Relaxed structures: SiSn

In SiSn, every Sn atom was replaced by C or Ge. Each began in the structure of SiSn, and the atoms and the lattice relaxed within its symmetry.

SiSn (Pmm2), relaxed in r2SCAN (VASP):
{"group": "Pmm2", "cell": {"a": 4.223, "b": 8.492, "c": 5.994}, "sites": [["Si", "1b", 0, 0.5, 0.5055], ["Si", "1d", 0.5, 0.5, 0.7157], ["Si", "2g", 0, 0.2761, 0.2629], ["Sn", "1a", 0, 0, 0.4685], ["Sn", "1c", 0.5, 0, 0.7649], ["Sn", "2h", 0.5, 0.2768, 0.0098]]}

SiSn (Pmm2), relaxed in PBE (VASP):
{"group": "Pmm2", "cell": {"a": 4.253, "b": 8.575, "c": 6.05}, "sites": [["Si", "1b", 0, 0.5, 0.5056], ["Si", "1d", 0.5, 0.5, 0.7139], ["Si", "2g", 0, 0.277, 0.2636], ["Sn", "1a", 0, 0, 0.4671], ["Sn", "1c", 0.5, 0, 0.7668], ["Sn", "2h", 0.5, 0.2782, 0.0097]]}

SiC (Pmm2), relaxed in r2SCAN (VASP):
{"group": "Pmm2", "cell": {"a": 2.918, "b": 6.71, "c": 4.354}, "sites": [["C", "1a", 0, 0, 0.5386], ["C", "1c", 0.5, 0, 0.7437], ["C", "2h", 0.5, 0.1884, 0.9682], ["Si", "1b", 0, 0.5, 0.4517], ["Si", "1d", 0.5, 0.5, 0.8728], ["Si", "2g", 0, 0.1974, 0.2284]]}

SiC (Pmm2), relaxed in PBE (VASP):
{"group": "Pmm2", "cell": {"a": 2.906, "b": 6.761, "c": 4.374}, "sites": [["C", "1a", 0, 0, 0.5405], ["C", "1c", 0.5, 0, 0.7426], ["C", "2h", 0.5, 0.1863, 0.9651], ["Si", "1b", 0, 0.5, 0.4481], ["Si", "1d", 0.5, 0.5, 0.8825], ["Si", "2g", 0, 0.1961, 0.228]]}

SiGe (Pmm2), relaxed in r2SCAN (VASP):
{"group": "Pmm2", "cell": {"a": 3.924, "b": 7.846, "c": 5.547}, "sites": [["Ge", "1a", 0, 0, 0.4921], ["Ge", "1c", 0.5, 0, 0.7522], ["Ge", "2h", 0.5, 0.2561, 0.0029], ["Si", "1b", 0, 0.5, 0.5021], ["Si", "1d", 0.5, 0.5, 0.7427], ["Si", "2g", 0, 0.2558, 0.2525]]}

SiGe (Pmm2), relaxed in PBE (VASP):
{"group": "Pmm2", "cell": {"a": 3.96, "b": 7.919, "c": 5.6}, "sites": [["Ge", "1a", 0, 0, 0.491], ["Ge", "1c", 0.5, 0, 0.7526], ["Ge", "2h", 0.5, 0.2571, 0.0032], ["Si", "1b", 0, 0.5, 0.5024], ["Si", "1d", 0.5, 0.5, 0.7416], ["Si", "2g", 0, 0.2568, 0.253]]}

SiGe (Pmm2), held on the lattice of SiSn, relaxed in r2SCAN (VASP):
{"group": "Pmm2", "cell": {"a": 4.224, "b": 8.491, "c": 5.993}, "sites": [["Ge", "1a", 0, 0, 0.4928], ["Ge", "1c", 0.5, 0, 0.752], ["Ge", "2h", 0.5, 0.2571, 0.0028], ["Si", "1b", 0, 0.5, 0.5011], ["Si", "1d", 0.5, 0.5, 0.7428], ["Si", "2g", 0, 0.2571, 0.2529]]}

SiGe (Pmm2), held on the lattice of SiSn, relaxed in PBE (VASP):
{"group": "Pmm2", "cell": {"a": 4.253, "b": 8.575, "c": 6.05}, "sites": [["Ge", "1a", 0, 0, 0.4916], ["Ge", "1c", 0.5, 0, 0.7526], ["Ge", "2h", 0.5, 0.2584, 0.0031], ["Si", "1b", 0, 0.5, 0.501], ["Si", "1d", 0.5, 0.5, 0.7415], ["Si", "2g", 0, 0.2584, 0.2535]]}
